Relaxed structures: MnPdNi2

One point defect at a time was put into MnPdNi2: Mn vacancy; Ni vacancy; C interstitial. The perfect cell has 32 atoms. Its lattice was held, and the atoms relaxed.

MnPdNi2 (P4/mmm), spin-polarized, relaxed in PBEsol:
{"group": "P4/mmm", "cell": {"a": 3.642, "c": 3.619}, "sites": [["Mn", "1a", 0, 0, 0], ["Ni", "2e", 0, 0.5, 0.5], ["Pd", "1c", 0.5, 0.5, 0]]}

A neutral Mn vacancy in MnPdNi2 (P4/mmm), 32-atom cell, spin-polarized, relaxed in PBEsol:
{"group": "I4/mmm", "cell": {"a": 7.285, "c": 14.476}, "sites": [["Mn", "2b", 0, 0, 0.5], ["Mn", "4c", 0, 0.5, 0], ["Mn", "4d", 0, 0.5, 0.25], ["Mn", "4e", 0, 0, 0.2516], ["Ni", "16n", 0, 0.2477, 0.1255], ["Ni", "16n", 0, 0.2515, 0.3765], ["Pd", "8f", 0.25, 0.25, 0.25], ["Pd", "8h", 0.2414, 0.2414, 0]]}

A neutral Mn vacancy in MnPdNi2 (P4/mmm), 32-atom cell, spin-polarized, relaxed in r2SCAN:
{"group": "I4/mmm", "cell": {"a": 7.382, "c": 14.65}, "sites": [["Mn", "2b", 0, 0, 0.5], ["Mn", "4c", 0, 0.5, 0], ["Mn", "4d", 0, 0.5, 0.25], ["Mn", "4e", 0, 0, 0.2522], ["Ni", "16n", 0, 0.2464, 0.1252], ["Ni", "16n", 0, 0.2517, 0.3765], ["Pd", "8f", 0.25, 0.25, 0.25], ["Pd", "8h", 0.2412, 0.2412, 0]]}

A neutral Ni vacancy in MnPdNi2 (P4/mmm), 32-atom cell, spin-polarized, relaxed in PBEsol:
{"group": "Immm", "cell": {"a": 7.285, "b": 7.285, "c": 14.476}, "sites": [["Mn", "8m", 0.249, 0, 0.1227], ["Mn", "8m", 0.2494, 0.5, 0.126], ["Ni", "2b", 0, 0.5, 0.5], ["Ni", "2c", 0, 0, 0.5], ["Ni", "2d", 0, 0.5, 0], ["Ni", "4i", 0, 0, 0.2485], ["Ni", "4j", 0, 0.5, 0.249], ["Ni", "8k", 0.25, 0.25, 0.25], ["Ni", "8n", 0.2465, 0.2432, 0.5], ["Pd", "8l", 0, 0.2461, 0.1216], ["Pd", "8l", 0, 0.2502, 0.3741]]}

A neutral Ni vacancy in MnPdNi2 (P4/mmm), 32-atom cell, spin-polarized, relaxed in r2SCAN:
{"group": "Immm", "cell": {"a": 7.382, "b": 7.382, "c": 14.65}, "sites": [["Mn", "8m", 0.2494, 0, 0.1226], ["Mn", "8m", 0.2498, 0, 0.3738], ["Ni", "2b", 0, 0.5, 0.5], ["Ni", "2c", 0, 0, 0.5], ["Ni", "2d", 0, 0.5, 0], ["Ni", "4i", 0, 0, 0.2483], ["Ni", "4j", 0, 0.5, 0.2487], ["Ni", "8k", 0.25, 0.25, 0.25], ["Ni", "8n", 0.2456, 0.2405, 0.5], ["Pd", "8l", 0, 0.2474, 0.1214], ["Pd", "8l", 0, 0.2503, 0.3737]]}

A neutral C interstitial in MnPdNi2 (P4/mmm), 32-atom cell, spin-polarized, relaxed in PBEsol:
{"group": "I4/mmm", "cell": {"a": 7.285, "c": 14.476}, "sites": [["C", "2b", 0, 0, 0.5], ["Mn", "4e", 0, 0, 0.1257], ["Mn", "4e", 0, 0, 0.3664], ["Mn", "8g", 0, 0.5, 0.1264], ["Ni", "8i", 0, 0.2496, 0], ["Ni", "8j", 0, 0.2576, 0.5], ["Ni", "16n", 0, 0.251, 0.2504], ["Pd", "16m", 0.2482, 0.2482, 0.1257]]}

A neutral C interstitial in MnPdNi2 (P4/mmm), 32-atom cell, spin-polarized, relaxed in r2SCAN:
{"group": "I4/mmm", "cell": {"a": 7.382, "c": 14.65}, "sites": [["C", "2b", 0, 0, 0.5], ["Mn", "4e", 0, 0, 0.1263], ["Mn", "4e", 0, 0, 0.3627], ["Mn", "8g", 0, 0.5, 0.1251], ["Ni", "8i", 0, 0.2489, 0], ["Ni", "8j", 0, 0.2539, 0.5], ["Ni", "16n", 0, 0.2533, 0.2496], ["Pd", "16m", 0.2483, 0.2483, 0.1257]]}
